Relaxed structures from a DFT study of Ni on Al's site in AlN (P63mc)

They can include metastable forms and reference structures, such as a clean host or a free molecule. Learned potentials proposed many of the starting structures, and made any amorphous part.

A periodic cell (Al31N32Ni, charge -1, atomic moments summing to 1.8 μB), relaxed in r2SCAN:
64
Lattice="7.7677 2.6908 -4.9791 -1.5535 8.0724 -4.9791 7.7677 2.6908 4.9791" pbc="T T T"
N 4.659 9.869 -8.052
N 7.77 9.863 -8.049
Al 3.11 8.973 -7.46
Al 6.212 8.974 -7.46
N 4.654 6.281 -5.561
N 7.75 6.385 -5.587
N 3.131 8.97 -5.562
N 6.206 8.986 -5.564
N 9.33 8.978 -5.564
N 10.871 11.647 -5.564
Al 4.654 4.483 -4.972
Ni 7.8 4.465 -4.996
Al 0.013 7.168 -4.974
Al 3.105 7.176 -4.977
Al 6.212 7.181 -4.972
Al 9.307 7.175 -4.974
Al 4.663 9.876 -4.97
Al 7.768 9.863 -4.977
Al 10.873 9.866 -4.968
Al 12.42 12.569 -4.974
N 1.553 4.485 -3.074
N 4.651 4.489 -3.068
N 10.878 4.483 -3.07
N 3.104 7.176 -3.075
N 6.206 7.181 -3.068
N 9.317 7.175 -3.073
N 12.416 7.183 -3.08
N 4.66 9.865 -3.074
N 7.767 9.854 -3.082
N 10.871 9.868 -3.068
N 13.968 9.873 -3.08
N 7.764 4.486 -2.968
Al -0.008 3.593 -2.469
Al 3.103 3.587 -2.483
Al 6.218 3.596 -2.487
Al 9.312 3.592 -2.483
Al 1.552 6.276 -2.481
Al 4.659 6.279 -2.484
Al 7.762 6.269 -2.486
Al 10.869 6.277 -2.481
Al 3.108 8.97 -2.481
Al 6.213 8.972 -2.483
Al 9.319 8.964 -2.481
Al 12.426 8.97 -2.479
N 1.685 0.821 -0.623
N 3.101 3.586 -0.583
N 6.199 3.59 -0.573
N 9.327 3.584 -0.572
N 13.88 6.24 -0.608
N 4.656 6.281 -0.585
N 7.757 6.289 -0.572
N 10.855 6.275 -0.585
N 9.333 8.947 -0.583
N 6.212 8.975 -0.583
Al 3.119 1.785 0.005
Al 4.65 4.487 0.005
Al 7.763 4.487 -0.003
Al 10.877 4.485 0.002
Al 6.207 7.183 0.005
Al 9.314 7.168 0.009
N 7.768 4.484 1.91
N 10.884 4.49 1.897
Al 6.205 3.591 2.51
Al 9.334 3.579 2.498

A periodic cell (Al31N32Ni, charge +1, atomic moments summing to 1.7 μB), relaxed in r2SCAN:
64
Lattice="7.7677 2.6908 -4.9791 -1.5535 8.0724 -4.9791 7.7677 2.6908 4.9791" pbc="T T T"
N 4.657 9.856 -8.047
N 7.765 9.856 -8.046
Al 3.1 8.963 -7.459
Al 6.214 8.963 -7.456
N 4.652 6.282 -5.564
N 3.106 8.973 -5.559
N 6.213 8.968 -5.556
N 9.319 8.969 -5.56
N 10.873 11.661 -5.561
N 7.766 6.301 -5.537
Al 4.639 4.505 -4.96
Ni 7.768 4.485 -4.997
Al 3.098 7.18 -4.969
Al 6.183 7.183 -4.959
Al 9.348 7.184 -4.958
Al 4.66 9.871 -4.98
Al 7.766 9.866 -4.977
Al 10.874 9.866 -4.968
Al 12.433 12.529 -4.959
N 1.543 4.477 -3.069
N 4.65 4.49 -3.07
N 7.771 4.485 -3.117
N 10.881 4.491 -3.067
N 3.102 7.177 -3.069
N 6.204 7.181 -3.07
N 9.329 7.183 -3.068
N 12.434 7.174 -3.069
N 4.661 9.878 -3.07
N 7.764 9.876 -3.066
N 10.873 9.867 -3.07
N 13.986 9.861 -3.068
Al 3.101 3.587 -2.483
Al 6.184 3.57 -2.508
Al 9.352 3.569 -2.502
Al 1.555 6.273 -2.482
Al 4.653 6.282 -2.476
Al 7.768 6.314 -2.507
Al 10.879 6.281 -2.476
Al 3.112 8.969 -2.482
Al 6.211 8.974 -2.483
Al 9.323 8.978 -2.48
Al 12.425 8.971 -2.485
N 1.57 0.886 -0.552
N 3.113 3.591 -0.583
N 6.223 3.593 -0.606
N 9.317 3.59 -0.602
N 4.659 6.278 -0.577
N 7.767 6.267 -0.606
N 10.874 6.278 -0.576
N 13.961 6.267 -0.561
N 6.214 8.961 -0.583
N 9.317 8.967 -0.58
Al 3.128 1.815 0.022
Al 4.666 4.489 0
Al 7.77 4.483 0.001
Al 10.873 4.485 0.002
Al 6.213 7.168 0
Al 9.317 7.172 0
Al 7.76 9.836 0.022
N 7.765 4.486 1.904
N 10.864 4.482 1.913
Al 6.218 3.593 2.485
Al 9.311 3.593 2.485
Al 7.764 6.27 2.486

A periodic cell (Al31N32Ni, charge +1, atomic moments summing to 3.4 μB), relaxed in r2SCAN:
64
Lattice="7.7677 2.6908 -4.9791 -1.5535 8.0724 -4.9791 7.7677 2.6908 4.9791" pbc="T T T"
N 4.66 9.866 -8.052
N 7.768 9.863 -8.06
Al 3.103 8.964 -7.462
Al 6.218 8.966 -7.464
N 4.658 6.285 -5.564
N 7.783 6.299 -5.583
N 3.111 8.975 -5.562
N 6.216 8.966 -5.567
N 9.321 8.969 -5.566
N 10.869 11.66 -5.559
Al 4.631 4.509 -4.962
Ni 7.763 4.483 -4.973
Al 3.104 7.182 -4.972
Al 6.199 7.18 -4.97
Al 9.34 7.189 -4.956
Al 4.666 9.863 -4.97
Al 7.767 9.861 -4.978
Al 10.873 9.865 -4.972
Al 12.433 12.522 -4.965
N 1.552 4.483 -3.073
N 4.66 4.486 -3.067
N 10.872 4.488 -3.063
N 3.107 7.177 -3.072
N 6.207 7.178 -3.08
N 9.322 7.174 -3.065
N 12.43 7.174 -3.058
N 4.658 9.872 -3.066
N 7.767 9.861 -3.078
N 10.874 9.867 -3.074
N 13.977 9.869 -3.08
N 7.762 4.483 -3.048
Al 3.101 3.586 -2.483
Al 6.189 3.572 -2.469
Al 9.339 3.568 -2.482
Al 1.557 6.278 -2.487
Al 4.659 6.284 -2.48
Al 7.758 6.306 -2.485
Al 10.874 6.278 -2.471
Al 3.108 8.967 -2.481
Al 6.214 8.97 -2.489
Al 9.322 8.974 -2.484
Al 12.427 8.974 -2.485
N 1.578 0.904 -0.596
N 3.108 3.59 -0.58
N 6.212 3.587 -0.577
N 9.319 3.585 -0.587
N 4.657 6.274 -0.581
N 7.766 6.277 -0.59
N 10.868 6.278 -0.572
N 13.951 6.263 -0.564
N 6.216 8.966 -0.59
N 9.321 8.977 -0.583
Al 3.131 1.808 0.025
Al 4.662 4.489 0.016
Al 7.769 4.486 0
Al 10.871 4.483 0.007
Al 6.21 7.173 -0.001
Al 9.313 7.181 0.003
Al 7.761 9.849 0.007
N 7.764 4.484 1.901
N 10.87 4.484 1.914
Al 6.219 3.589 2.482
Al 9.312 3.58 2.463
Al 7.76 6.276 2.462

A periodic cell (Al31N32Ni, charge +3), relaxed in r2SCAN:
64
Lattice="7.7677 2.6908 -4.9791 -1.5535 8.0724 -4.9791 7.7677 2.6908 4.9791" pbc="T T T"
N 4.66 9.854 -8.054
N 7.763 9.86 -8.059
Al 6.217 8.959 -7.461
N 7.778 6.219 -5.557
N 4.65 6.285 -5.574
N 3.088 8.971 -5.571
N 6.221 8.953 -5.563
N 9.308 8.958 -5.573
N 10.877 11.676 -5.573
Al 4.625 4.534 -4.952
Ni 7.764 4.486 -4.975
Al 3.095 7.183 -4.971
Al 6.154 7.182 -4.953
Al 4.658 9.86 -4.991
Al 7.763 9.863 -4.981
Al 10.879 9.863 -4.975
Al 9.389 7.191 -4.949
Al 12.449 12.49 -4.949
N 1.548 4.479 -3.08
N 4.657 4.49 -3.08
N 7.765 4.487 -3.145
N 10.878 4.493 -3.08
N 3.104 7.177 -3.075
N 6.208 7.176 -3.08
N 9.332 7.183 -3.074
N 12.438 7.173 -3.072
N 4.663 9.874 -3.081
N 7.763 9.874 -3.07
N 10.875 9.867 -3.086
N 13.989 9.86 -3.072
Al 3.103 3.589 -2.492
Al 6.153 3.55 -2.494
Al 9.383 3.552 -2.492
Al 1.559 6.274 -2.496
Al 4.652 6.284 -2.478
Al 10.885 6.281 -2.482
Al 7.77 6.35 -2.495
Al 3.114 8.967 -2.496
Al 6.211 8.972 -2.492
Al 9.327 8.986 -2.491
Al 12.423 8.973 -2.495
Al 10.863 11.647 -2.491
N 1.493 0.931 -0.581
N 3.12 3.594 -0.595
N 6.228 3.586 -0.612
N 9.321 3.587 -0.609
N 4.661 6.278 -0.583
N 7.776 6.268 -0.613
N 10.893 6.281 -0.584
N 14.039 6.298 -0.578
N 6.215 8.954 -0.595
N 9.31 8.985 -0.592
Al 3.148 1.842 0.026
Al 4.672 4.493 -0.007
Al 7.773 4.481 -0.025
Al 10.876 4.49 -0.001
Al 6.212 7.16 -0.008
Al 9.327 7.18 -0.011
Al 7.746 9.806 0.026
N 7.767 4.486 1.865
N 10.866 4.485 1.909
Al 6.23 3.595 2.412
Al 9.305 3.598 2.412
Al 7.77 6.262 2.412

A periodic cell (Al31N32Ni, charge -3), relaxed in r2SCAN:
64
Lattice="7.7677 2.6908 -4.9791 -1.5535 8.0724 -4.9791 7.7677 2.6908 4.9791" pbc="T T T"
N 4.643 9.842 -8.037
N 7.78 9.831 -8.034
Al 3.09 8.973 -7.43
Al 6.209 8.956 -7.444
N 7.751 6.5 -5.762
N 4.636 6.288 -5.557
N 9.344 8.939 -5.539
N 3.099 8.975 -5.534
N 6.192 8.969 -5.548
N 10.887 11.625 -5.544
Al 4.712 4.479 -4.968
Al 6.248 7.106 -4.951
Al -0.011 7.21 -4.967
Al 3.09 7.182 -4.961
Al 7.776 9.826 -4.964
Al 10.868 9.848 -4.955
Al 4.649 9.858 -4.951
Al 12.435 12.592 -4.968
Al 9.27 7.068 -4.935
Ni 7.844 4.917 -4.628
N 1.575 4.481 -3.122
N 4.65 4.482 -3.057
N 3.101 7.169 -3.057
N 12.424 7.191 -3.075
N 4.662 9.863 -3.066
N 7.762 9.857 -3.074
N 10.868 9.876 -3.054
N 13.947 9.874 -3.122
N 10.897 4.48 -3.037
N 6.181 7.209 -3.037
N 9.354 7.216 -3.021
N 7.771 4.39 -2.728
Al 7.771 6.224 -2.586
Al 3.098 3.585 -2.482
Al 6.201 3.562 -2.466
Al 9.339 3.557 -2.462
Al 1.555 6.239 -2.458
Al 4.663 6.272 -2.477
Al 10.884 6.283 -2.459
Al 3.123 8.969 -2.459
Al 6.212 8.985 -2.468
Al 9.314 8.985 -2.455
Al 12.426 8.973 -2.473
N 1.651 0.825 -0.633
N 3.116 3.592 -0.59
N 6.168 3.56 -0.551
N 13.864 6.205 -0.63
N 4.655 6.269 -0.582
N 7.762 6.302 -0.6
N 10.871 6.272 -0.571
N 6.212 8.975 -0.574
N 9.32 8.964 -0.566
N 9.375 3.543 -0.547
Al 7.772 4.47 -0.102
Al 3.024 1.802 0.028
Al 4.648 4.476 0.017
Al 10.896 4.478 0.016
Al 6.214 7.18 -0.025
Al 9.318 7.17 -0.025
N 7.764 4.477 1.831
N 10.879 4.491 1.905
Al 7.761 6.273 2.418
Al 6.231 3.601 2.534
Al 9.298 3.598 2.526

A periodic cell (Al31N32Ni, charge -2, atomic moments summing to 1 μB), relaxed in r2SCAN:
64
Lattice="7.7677 2.6908 -4.9791 -1.5535 8.0724 -4.9791 7.7677 2.6908 4.9791" pbc="T T T"
N 4.651 9.863 -8.04
N 7.769 9.853 -8.035
Al 3.099 8.976 -7.44
Al 6.205 8.972 -7.449
N 4.637 6.287 -5.552
N 7.726 6.462 -5.625
N 6.187 8.993 -5.555
N 3.109 8.978 -5.543
N 9.338 8.96 -5.546
N 10.877 11.634 -5.547
Al 4.683 4.475 -4.973
Al 9.293 7.12 -4.958
Al -0.004 7.168 -4.965
Al 3.086 7.183 -4.964
Al 6.201 7.18 -4.968
Al 7.769 9.845 -4.974
Al 4.647 9.879 -4.958
Al 10.869 9.859 -4.957
Al 12.428 12.59 -4.97
Ni 8.008 4.63 -4.873
N 1.556 4.482 -3.074
N 4.652 4.487 -3.065
N 3.101 7.173 -3.061
N 6.205 7.179 -3.06
N 9.322 7.183 -3.051
N 12.416 7.185 -3.072
N 7.763 9.843 -3.084
N 4.661 9.861 -3.068
N 10.867 9.87 -3.054
N 13.954 9.874 -3.082
N 10.889 4.481 -3.046
N 7.767 4.479 -2.865
Al -0.016 3.592 -2.472
Al 3.105 3.585 -2.48
Al 6.22 3.593 -2.483
Al 9.314 3.591 -2.473
Al 1.55 6.264 -2.461
Al 4.66 6.273 -2.48
Al 7.769 6.262 -2.479
Al 10.872 6.275 -2.465
Al 3.114 8.97 -2.463
Al 6.211 8.97 -2.474
Al 9.314 8.966 -2.467
Al 12.421 8.968 -2.468
N 1.693 0.776 -0.643
N 3.118 3.594 -0.589
N 6.191 3.587 -0.562
N 9.341 3.568 -0.556
N 13.865 6.217 -0.617
N 4.654 6.277 -0.58
N 7.755 6.297 -0.557
N 10.855 6.275 -0.572
N 9.325 8.942 -0.571
N 6.206 8.962 -0.577
Al 3.052 1.798 0.022
Al 4.652 4.484 0.015
Al 7.766 4.481 -0.018
Al 10.884 4.481 0.008
Al 6.201 7.18 0.01
Al 9.316 7.165 0.015
N 7.767 4.485 1.896
N 10.879 4.489 1.901
Al 6.216 3.592 2.542
Al 9.32 3.573 2.504

A periodic cell (Al31N32Ni, atomic moments summing to 2.6 μB), relaxed in r2SCAN:
64
Lattice="7.7677 2.6908 -4.9791 -1.5535 8.0724 -4.9791 7.7677 2.6908 4.9791" pbc="T T T"
N 4.657 9.862 -8.048
N 7.766 9.862 -8.047
Al 3.102 8.969 -7.46
Al 6.213 8.966 -7.459
N 4.654 6.282 -5.561
N 7.766 6.317 -5.576
N 3.105 8.971 -5.56
N 6.212 8.969 -5.56
N 9.323 8.967 -5.56
N 10.877 11.658 -5.56
Al 4.656 4.494 -4.966
Ni 7.766 4.486 -4.964
Al -0.008 7.169 -4.965
Al 3.1 7.179 -4.971
Al 6.203 7.174 -4.966
Al 9.329 7.173 -4.965
Al 4.658 9.866 -4.975
Al 7.767 9.862 -4.974
Al 10.875 9.866 -4.971
Al 12.434 12.551 -4.965
N 1.551 4.484 -3.075
N 4.654 4.487 -3.07
N 10.877 4.487 -3.068
N 3.104 7.177 -3.07
N 6.209 7.179 -3.07
N 9.323 7.18 -3.069
N 12.426 7.178 -3.074
N 4.659 9.868 -3.075
N 7.764 9.867 -3.074
N 10.872 9.868 -3.071
N 13.977 9.866 -3.074
N 7.766 4.485 -3.023
Al 3.103 3.587 -2.484
Al 6.204 3.583 -2.488
Al 9.33 3.582 -2.486
Al 1.554 6.274 -2.482
Al 4.659 6.279 -2.482
Al 7.767 6.289 -2.488
Al 10.876 6.28 -2.48
Al 3.11 8.97 -2.482
Al 6.212 8.972 -2.483
Al 9.319 8.973 -2.481
Al 12.426 8.97 -2.483
N 1.584 0.878 -0.595
N 3.11 3.589 -0.583
N 6.211 3.585 -0.586
N 9.328 3.583 -0.583
N 4.66 6.278 -0.582
N 7.768 6.282 -0.586
N 10.873 6.279 -0.581
N 13.948 6.26 -0.597
N 6.213 8.965 -0.583
N 9.318 8.969 -0.581
Al 3.108 1.803 0.014
Al 4.662 4.486 0.005
Al 7.769 4.484 -0.011
Al 10.877 4.486 0.005
Al 6.213 7.173 0.005
Al 9.319 7.176 0.004
N 7.766 4.485 1.889
N 10.872 4.486 1.905
Al 6.219 3.592 2.485
Al 9.314 3.592 2.486
Al 7.765 6.271 2.485

A periodic cell (Al31N32Ni, charge +2, atomic moments summing to 0.9 μB), relaxed in r2SCAN:
64
Lattice="7.7677 2.6908 -4.9791 -1.5535 8.0724 -4.9791 7.7677 2.6908 4.9791" pbc="T T T"
N 4.659 9.861 -8.045
N 7.766 9.853 -8.045
Al 3.099 8.962 -7.459
Al 6.214 8.961 -7.455
N 4.641 6.288 -5.568
N 3.104 8.972 -5.559
N 6.217 8.959 -5.554
N 9.309 8.954 -5.558
N 10.881 11.676 -5.557
N 7.736 6.24 -5.544
Al 4.625 4.528 -4.952
Ni 7.783 4.474 -4.988
Al 3.094 7.182 -4.965
Al 6.157 7.181 -4.952
Al 4.661 9.866 -4.978
Al 7.763 9.864 -4.971
Al 10.876 9.864 -4.966
Al 9.358 7.169 -4.948
Al 12.45 12.527 -4.947
N 1.54 4.476 -3.065
N 4.65 4.492 -3.069
N 7.784 4.475 -3.133
N 10.885 4.492 -3.066
N 3.101 7.179 -3.065
N 6.203 7.18 -3.069
N 9.325 7.179 -3.067
N 12.432 7.178 -3.072
N 4.661 9.881 -3.065
N 7.763 9.877 -3.06
N 10.868 9.87 -3.075
N 13.981 9.862 -3.072
Al 3.1 3.585 -2.483
Al 6.172 3.569 -2.498
Al 9.371 3.559 -2.495
Al 1.556 6.271 -2.482
Al 4.649 6.284 -2.472
Al 7.763 6.324 -2.498
Al 10.881 6.282 -2.476
Al 3.114 8.969 -2.481
Al 6.211 8.976 -2.482
Al 9.323 8.98 -2.48
Al 12.418 8.975 -2.489
N 3.112 3.587 -0.584
N 6.226 3.59 -0.605
N 9.321 3.587 -0.601
N 4.657 6.28 -0.577
N 7.771 6.266 -0.605
N 10.883 6.279 -0.575
N 13.996 6.324 -0.564
N 6.216 8.965 -0.583
N 9.316 8.97 -0.58
N 1.549 0.901 -0.545
Al 3.146 1.82 0.031
Al 4.666 4.492 -0.003
Al 7.774 4.481 -0.008
Al 10.874 4.488 0.007
Al 6.21 7.166 -0.003
Al 9.32 7.173 0.001
Al 7.763 9.821 0.031
N 7.768 4.484 1.888
N 10.864 4.482 1.918
Al 6.22 3.604 2.451
Al 9.309 3.595 2.466
Al 7.756 6.264 2.451

A periodic cell (Al31N32Ni, charge -2, atomic moments summing to 1 μB), relaxed in r2SCAN:
64
Lattice="7.7677 2.6908 -4.9791 -1.5535 8.0724 -4.9791 7.7677 2.6908 4.9791" pbc="T T T"
N 4.643 9.884 -8.054
N 7.764 9.876 -8.05
Al 3.094 8.997 -7.461
Al 6.201 8.995 -7.466
N 4.633 6.309 -5.571
N 7.742 6.446 -5.625
N 3.119 8.997 -5.565
N 6.192 9.01 -5.573
N 9.333 8.995 -5.568
N 10.873 11.662 -5.568
Al 4.653 4.504 -4.987
Al -0.024 7.222 -4.982
Al 3.081 7.204 -4.985
Al 6.213 7.188 -4.99
Al 9.283 7.169 -4.986
Al 4.651 9.895 -4.978
Al 7.764 9.875 -4.991
Al 10.866 9.887 -4.976
Al 12.434 12.617 -4.983
Ni 7.819 4.416 -4.899
N 1.549 4.505 -3.089
N 4.641 4.508 -3.079
N 10.875 4.507 -3.071
N 3.097 7.197 -3.081
N 6.198 7.203 -3.081
N 9.308 7.203 -3.078
N 12.4 7.21 -3.096
N 4.652 9.884 -3.088
N 7.756 9.875 -3.1
N 10.858 9.891 -3.074
N 13.952 9.894 -3.094
N 7.757 4.504 -2.875
Al -0.017 3.608 -2.47
Al 3.094 3.607 -2.493
Al 6.212 3.616 -2.495
Al 9.302 3.613 -2.493
Al 1.545 6.29 -2.484
Al 4.656 6.299 -2.498
Al 7.756 6.287 -2.497
Al 10.857 6.302 -2.486
Al 3.104 8.995 -2.483
Al 6.205 8.994 -2.497
Al 9.302 8.991 -2.483
Al 12.414 8.993 -2.486
N 1.709 0.831 -0.665
N 3.099 3.612 -0.596
N 6.18 3.606 -0.574
N 9.334 3.595 -0.574
N 13.819 6.237 -0.649
N 4.649 6.301 -0.599
N 7.746 6.319 -0.576
N 10.836 6.3 -0.593
N 6.202 8.984 -0.601
N 9.312 8.971 -0.587
Al 3.08 1.813 -0.003
Al 4.639 4.508 -0.006
Al 7.757 4.505 -0.038
Al 10.878 4.506 -0.011
Al 6.199 7.205 -0.005
Al 9.299 7.194 0.002
N 7.756 4.506 1.878
N 10.878 4.516 1.879
Al 6.197 3.616 2.504
Al 9.319 3.607 2.487

A periodic cell (Al31N32Ni, charge -3), relaxed in r2SCAN:
64
Lattice="7.7677 2.6908 -4.9791 -1.5535 8.0724 -4.9791 7.7677 2.6908 4.9791" pbc="T T T"
N 4.671 9.883 -8.022
N 7.797 9.878 -8.019
Al 3.113 9.015 -7.44
Al 6.233 9.005 -7.441
N 7.785 6.447 -5.61
N 4.647 6.336 -5.543
N 3.178 9.018 -5.542
N 6.238 9.022 -5.55
N 9.373 9.008 -5.543
N 10.921 11.677 -5.53
Ni 7.789 3.917 -5.184
Al 3.093 7.233 -4.96
Al 6.258 7.19 -4.981
Al 9.312 7.184 -4.972
Al -0.062 7.265 -4.958
Al 4.704 9.917 -4.957
Al 7.806 9.897 -4.968
Al 12.524 12.65 -4.956
Al 4.616 4.542 -4.942
Al 10.903 9.905 -4.947
N 1.581 4.528 -3.068
N 3.127 7.225 -3.054
N 6.226 7.213 -3.078
N 9.347 7.222 -3.065
N 12.455 7.223 -3.068
N 4.697 9.904 -3.069
N 7.784 9.896 -3.077
N 13.978 9.903 -3.067
N 4.655 4.534 -3.045
N 10.927 4.535 -3.035
N 10.885 9.903 -3.044
N 7.794 4.519 -2.873
Al 3.117 3.615 -2.464
Al 6.255 3.631 -2.517
Al 9.332 3.63 -2.508
Al 1.577 6.31 -2.46
Al 4.687 6.321 -2.472
Al 7.788 6.292 -2.512
Al 10.903 6.329 -2.457
Al 6.24 9.007 -2.47
Al 9.323 9.01 -2.452
Al 12.444 9 -2.459
Al 0.018 3.616 -2.448
Al 3.154 9.025 -2.439
N 1.867 0.857 -0.619
N 3.141 3.637 -0.566
N 6.211 3.614 -0.582
N 9.387 3.602 -0.58
N 13.707 6.246 -0.614
N 4.674 6.303 -0.573
N 7.777 6.336 -0.59
N 10.831 6.322 -0.567
N 6.23 8.913 -0.594
N 9.322 8.996 -0.557
Al 7.8 4.522 -0.09
Al 3.18 1.852 0.044
Al 4.689 4.517 0.024
Al 10.916 4.521 0.016
Al 6.232 7.179 0.022
Al 9.302 7.218 0.019
N 7.792 4.565 1.805
N 10.891 4.529 1.906
Al 6.304 3.637 2.571
Al 9.281 3.633 2.562

A periodic cell (Al31N32Ni, charge -3), relaxed in r2SCAN:
64
Lattice="7.7677 2.6908 -4.9791 -1.5535 8.0724 -4.9791 7.7677 2.6908 4.9791" pbc="T T T"
N 4.632 9.847 -8.049
N 7.769 9.834 -8.049
Al 6.198 8.965 -7.462
Al 3.075 8.971 -7.448
N 7.733 6.424 -5.685
N 4.626 6.285 -5.566
N 9.334 8.934 -5.558
N 3.083 8.975 -5.551
N 6.179 8.976 -5.571
N 10.884 11.624 -5.558
Al 6.225 7.137 -4.991
Al 9.268 7.07 -4.96
Al -0.036 7.224 -4.982
Al 3.074 7.184 -4.975
Al 7.767 9.835 -5.001
Al 10.86 9.847 -4.971
Al 4.631 9.857 -4.966
Al 12.435 12.602 -4.98
Ni 8.032 4.603 -4.626
N 1.552 4.475 -3.104
N 4.633 4.48 -3.081
N 3.097 7.165 -3.071
N 6.191 7.183 -3.08
N 9.327 7.198 -3.051
N 12.408 7.188 -3.086
N 7.752 9.841 -3.114
N 4.662 9.855 -3.081
N 10.855 9.868 -3.068
N 13.941 9.871 -3.105
N 10.908 4.479 -3.045
N 7.716 4.455 -2.68
Al 3.087 3.579 -2.498
Al 6.177 3.567 -2.473
Al 9.299 3.59 -2.536
Al 1.544 6.247 -2.473
Al 4.66 6.265 -2.494
Al 7.76 6.252 -2.534
Al 10.869 6.275 -2.476
Al 3.122 8.965 -2.47
Al 6.209 8.969 -2.492
Al 9.298 8.977 -2.474
Al 12.413 8.968 -2.482
N 1.676 0.802 -0.724
N 9.363 3.548 -0.587
N 3.109 3.592 -0.607
N 6.148 3.556 -0.557
N 13.857 6.215 -0.645
N 4.651 6.27 -0.595
N 7.749 6.322 -0.585
N 10.847 6.28 -0.588
N 6.199 8.965 -0.596
N 9.307 8.96 -0.58
Al 7.758 4.474 -0.139
Al 2.994 1.803 0.021
Al 4.635 4.476 0.008
Al 10.884 4.477 -0.022
Al 6.201 7.183 -0.011
Al 9.302 7.176 -0.009
Al 12.457 7.162 -0.01
N 7.751 4.48 1.809
N 10.876 4.493 1.866
Al 6.224 3.598 2.515
Al 9.295 3.589 2.452
Al 7.748 6.257 2.467

A periodic cell (Al77N78Ni, charge -1, atomic moments summing to 1.8 μB), relaxed in r2SCAN:
156
Lattice="10.8748 2.6908 4.9791 6.2141 5.3816 -9.9581 -1.5535 8.0724 9.9581" pbc="T T T"
Al 7.761 6.28 -7.463
N 4.65 6.271 -5.55
N 10.879 6.279 -5.558
N 7.779 6.273 -5.548
Al 4.655 4.484 -4.97
Al 7.766 4.488 -4.969
Al 6.213 7.178 -4.996
Al 9.323 7.175 -4.971
Al 12.436 7.18 -4.972
N 4.661 4.48 -3.068
N 7.769 4.481 -3.068
N 6.215 7.174 -3.082
N 9.326 7.175 -3.069
N 12.43 7.175 -3.07
N 15.536 7.169 -3.064
N 7.771 9.864 -3.07
N 10.873 9.868 -3.069
N 13.977 9.87 -3.063
Al 3.102 3.584 -2.477
Al 6.214 3.586 -2.479
Al 4.662 6.277 -2.488
Al 7.767 6.279 -2.491
Al 10.879 6.277 -2.481
Al 13.986 6.279 -2.484
Al 6.214 8.967 -2.487
Al 9.323 8.968 -2.481
Al 12.431 8.972 -2.483
Al 15.545 8.974 -2.489
N 3.105 3.585 -0.578
N 6.216 3.586 -0.58
N 4.662 6.276 -0.584
N 7.767 6.277 -0.59
N 10.877 6.274 -0.583
N 13.98 6.274 -0.585
N 6.215 8.962 -0.583
N 9.326 8.961 -0.583
N 12.426 8.967 -0.582
N 7.782 11.632 -0.575
N 4.666 11.653 -0.58
N 10.879 11.656 -0.577
N 13.982 11.659 -0.576
Al 3.112 1.78 0.014
Al 4.657 4.48 0.007
Al 7.769 4.486 0.007
Al 10.878 4.483 0.023
Al 3.112 7.179 0.007
Al 6.215 7.17 0.006
Al 9.322 7.169 0.004
Al 12.429 7.173 0.008
Al 4.663 9.868 0.007
Al 7.773 9.853 0.01
Al 10.875 9.861 0.012
Al 13.981 9.863 0.009
Al 6.225 12.547 0.016
Al 9.321 12.554 0.01
Al 12.431 12.557 0.012
N 3.115 1.794 1.918
N 1.556 4.491 1.913
N 4.66 4.487 1.907
N 7.765 4.49 1.899
N 10.88 4.485 1.919
N 3.109 7.177 1.907
N 6.21 7.175 1.907
N 9.311 7.178 1.894
N 12.432 7.177 1.901
N 4.66 9.863 1.908
N 7.764 9.861 1.91
N 10.872 9.862 1.912
N 13.981 9.867 1.91
N 6.216 12.547 1.919
N 9.321 12.556 1.913
N 12.427 12.555 1.912
N 15.534 12.556 1.911
N 0.002 1.795 2.015
Al 3.103 3.587 2.497
Al 6.217 3.593 2.504
Al 9.32 3.587 2.519
Al 1.554 6.277 2.496
Al 4.658 6.278 2.501
Al 7.768 6.278 2.501
Al 10.869 6.288 2.515
Al 3.107 8.969 2.499
Al 6.212 8.968 2.501
Al 9.317 8.964 2.506
Al 12.43 8.966 2.503
Al 4.66 11.662 2.499
Al 7.765 11.658 2.5
Al 10.873 11.658 2.499
Al 13.983 11.66 2.5
Al 9.324 14.353 2.5
Al 12.437 14.352 2.506
N 9.24 3.542 4.376
N -0.002 3.603 4.407
N 3.103 3.588 4.4
N 6.201 3.593 4.402
N 1.556 6.281 4.396
N 4.655 6.282 4.401
N 7.758 6.286 4.398
N 10.856 6.416 4.369
N 3.106 8.97 4.397
N 6.209 8.972 4.402
N 9.303 8.992 4.402
N 12.438 8.988 4.4
N 4.659 11.66 4.403
N 7.765 11.665 4.401
N 10.873 11.659 4.398
N 13.984 11.662 4.4
N 12.428 14.338 4.403
Al 1.55 4.487 4.988
Al 4.656 4.485 4.988
Al 7.779 4.484 4.991
Ni 10.913 4.502 4.964
Al 3.103 7.178 4.992
Al 6.212 7.175 4.99
Al 9.315 7.185 4.993
Al 12.417 7.182 4.989
Al 1.551 9.866 4.988
Al 4.657 9.867 4.989
Al 7.761 9.875 4.991
Al 10.871 9.863 4.985
Al 9.321 12.557 4.987
Al 12.428 12.554 4.988
Al 13.989 15.259 4.991
N 0.001 7.164 6.877
N 3.105 7.176 6.893
N 6.21 7.177 6.891
N 9.311 7.183 6.896
N 1.559 9.867 6.88
N 4.662 9.866 6.887
N 7.764 9.87 6.89
N 10.874 9.866 6.887
N 9.322 12.556 6.886
N 12.427 12.553 6.889
Al 1.551 6.275 7.487
Al 4.66 6.278 7.482
Al 7.769 6.277 7.479
Al 10.871 6.273 7.471
Al 0.009 8.958 7.496
Al 3.107 8.972 7.486
Al 6.214 8.97 7.481
Al 9.319 8.968 7.477
Al 7.77 11.661 7.481
Al 10.874 11.658 7.478
N 0.115 8.885 9.35
N 3.133 8.968 9.383
N 6.221 8.969 9.379
N 9.322 8.972 9.374
N 7.771 11.662 9.378
N 10.874 11.658 9.376
Al 9.322 7.179 9.968
Al 4.671 9.866 9.974
Al 7.773 9.867 9.969
Al 10.875 9.863 9.966
N 4.668 9.869 11.874
N 7.771 9.862 11.86
Al 9.323 8.971 12.46
